Relaxed structures: TiO2

The crystal structure of TiO2 was changed from C2/m to rutile, anatase or fluorite. The composition was held, and the atoms and the lattice relaxed within each structure's symmetry.

TiO2 (Fm-3m), unstable to distortion according to a learned potential, relaxed in PBEsol:
{"group": "Fm-3m", "cell": {"a": 4.777}, "sites": [["O", "8c", 0.25, 0.25, 0.25], ["Ti", "4a", 0, 0, 0]]}
